Relaxed structures: RuIr5Ga4

Films of RuIr5Ga4 were cut with (110) or (101) faces. Each has the bulk's composition, and bare surfaces. Indices refer to the conventional cell of the ordered crystal (P4/mmm). On the tetragonal axes of the simpler crystal in which Ga and Ru aren't told apart, (110) is of the type {110} and (101) is of the type {501}. The in-plane lattice was held at the bulk's, and all atoms relaxed.

RuIr5Ga4 (P4/mmm), relaxed in PBEsol:
{"group": "P4/mmm", "cell": {"a": 2.83, "c": 17.233}, "sites": [["Ga", "2g", 0, 0, 0.2061], ["Ga", "2g", 0, 0, 0.4021], ["Ir", "1d", 0.5, 0.5, 0.5], ["Ir", "2h", 0.5, 0.5, 0.1043], ["Ir", "2h", 0.5, 0.5, 0.304], ["Ru", "1a", 0, 0, 0]]}

The (110) surface of RuIr5Ga4 (P4/mmm), 8.0 Å film, relaxed in r2SCAN:
40
Lattice="17.202 0 0 0 4.0215 0 0 0 19.0092" pbc="T T F"
Ga 6.94 2.011 6.139
Ga 10.262 2.011 6.139
Ga 3.589 2.011 6.23
Ga 13.613 2.011 6.23
Ir 8.601 0 6.431
Ir 5.309 0 6.49
Ir 11.893 0 6.49
Ru 0 2.011 6.707
Ir 2.116 0 6.762
Ir 15.086 0 6.762
Ru 0 0 8.284
Ga 7.005 0 8.432
Ga 10.197 0 8.432
Ir 5.425 2.011 8.495
Ir 8.601 2.011 8.487
Ir 11.777 2.011 8.495
Ga 3.737 0 8.573
Ga 13.465 0 8.573
Ir 1.733 2.011 8.566
Ir 15.469 2.011 8.566
Ir 1.733 0 10.443
Ir 15.469 0 10.443
Ga 3.737 2.011 10.436
Ga 13.465 2.011 10.436
Ir 5.425 0 10.514
Ir 8.601 0 10.522
Ir 11.777 0 10.514
Ga 7.005 2.011 10.577
Ga 10.197 2.011 10.577
Ru 0 2.011 10.725
Ir 2.116 2.011 12.247
Ir 15.086 2.011 12.247
Ru 0 0 12.303
Ir 5.309 2.011 12.52
Ir 11.893 2.011 12.52
Ir 8.601 2.011 12.578
Ga 3.589 0 12.779
Ga 13.613 0 12.779
Ga 6.94 0 12.87
Ga 10.262 0 12.87

The (110) surface of RuIr5Ga4 (P4/mmm), 8.0 Å film, relaxed in PBEsol:
40
Lattice="17.2328 0 0 0 4.0018 0 0 0 19.0092" pbc="T T F"
Ga 3.585 2.001 6.247
Ga 6.946 2.001 6.157
Ga 10.287 2.001 6.157
Ga 13.648 2.001 6.247
Ir 5.297 0 6.505
Ir 8.616 0 6.452
Ir 11.936 0 6.505
Ru 0 2.001 6.724
Ir 2.081 0 6.775
Ir 15.152 0 6.775
Ru 0 0 8.33
Ga 7.011 0 8.437
Ga 10.222 0 8.437
Ir 5.42 2.001 8.498
Ir 8.616 2.001 8.493
Ir 11.812 2.001 8.498
Ga 3.731 0 8.57
Ga 13.502 0 8.57
Ir 1.74 2.001 8.568
Ir 15.492 2.001 8.568
Ir 1.74 0 10.441
Ir 15.492 0 10.441
Ga 3.731 2.001 10.439
Ga 13.502 2.001 10.439
Ir 5.42 0 10.511
Ir 8.616 0 10.516
Ir 11.812 0 10.511
Ga 7.011 2.001 10.572
Ga 10.222 2.001 10.572
Ru 0 2.001 10.679
Ir 2.081 2.001 12.235
Ir 15.152 2.001 12.235
Ru 0 0 12.285
Ir 5.297 2.001 12.504
Ir 11.936 2.001 12.504
Ir 8.616 2.001 12.558
Ga 3.585 0 12.762
Ga 13.648 0 12.762
Ga 6.946 0 12.852
Ga 10.287 0 12.852

The (101) surface of RuIr5Ga4 (P4/mmm), 11.2 Å film, relaxed in r2SCAN:
40
Lattice="17.4355 0 0 0 2.8436 0 0 0 23.6313" pbc="T T F"
Ga 10.967 0 6.487
Ga 14.609 0 6.51
Ir 1.568 1.422 6.716
Ga 3.585 0 6.831
Ru 16.945 0 7.179
Ir 12.768 1.422 7.403
Ir 5.449 1.422 7.654
Ir 9.434 1.422 7.785
Ga 7.415 0 8.262
Ir 15.217 1.422 8.809
Ir 0.603 1.422 9.139
Ga 13.167 0 9.57
Ga 10.172 0 9.696
Ir 4.43 1.422 9.906
Ga 2.387 0 10.389
Ir 8.122 1.422 10.481
Ru 16.461 0 10.616
Ir 11.655 1.422 11.123
Ga 6.054 0 11.199
Ir 14.353 1.422 11.592
Ir 0.778 1.422 12.039
Ga 9.078 0 12.432
Ir 3.477 1.422 12.508
Ru 16.106 0 13.015
Ga 12.745 0 13.242
Ir 7.01 1.422 13.151
Ir 10.702 1.422 13.725
Ga 4.96 0 13.936
Ga 1.965 0 14.061
Ir 14.529 1.422 14.492
Ir 17.35 1.422 14.822
Ga 7.717 0 15.37
Ir 5.698 1.422 15.847
Ir 9.683 1.422 15.977
Ir 2.364 1.422 16.228
Ru 15.623 0 16.452
Ga 11.547 0 16.8
Ir 13.564 1.422 16.915
Ga 0.523 0 17.121
Ga 4.165 0 17.144

The (101) surface of RuIr5Ga4 (P4/mmm), 11.2 Å film, relaxed in PBEsol:
40
Lattice="17.4636 0 0 0 2.8297 0 0 0 23.6313" pbc="T T F"
Ga 10.98 0 6.524
Ga 14.596 0 6.522
Ir 1.539 1.415 6.742
Ga 3.564 0 6.891
Ru 16.933 0 7.192
Ir 12.769 1.415 7.473
Ir 5.466 1.415 7.645
Ir 9.455 1.415 7.836
Ga 7.424 0 8.287
Ir 15.229 1.415 8.817
Ir 0.57 1.415 9.141
Ga 13.18 0 9.626
Ga 10.21 0 9.739
Ir 4.431 1.415 9.876
Ga 2.376 0 10.345
Ir 8.127 1.415 10.488
Ru 16.47 0 10.617
Ga 6.051 0 11.194
Ir 11.676 1.415 11.196
Ir 14.386 1.415 11.611
Ir 0.771 1.415 12.02
Ga 9.105 0 12.437
Ir 3.481 1.415 12.436
Ru 16.15 0 13.014
Ir 7.03 1.415 13.143
Ga 12.78 0 13.286
Ir 10.726 1.415 13.755
Ga 4.946 0 13.893
Ga 1.977 0 14.006
Ir 14.587 1.415 14.491
Ir 17.391 1.415 14.814
Ga 7.733 0 15.345
Ir 5.702 1.415 15.796
Ir 9.691 1.415 15.986
Ir 2.387 1.415 16.158
Ru 15.687 0 16.439
Ga 11.593 0 16.74
Ir 13.618 1.415 16.889
Ga 0.56 0 17.109
Ga 4.177 0 17.108
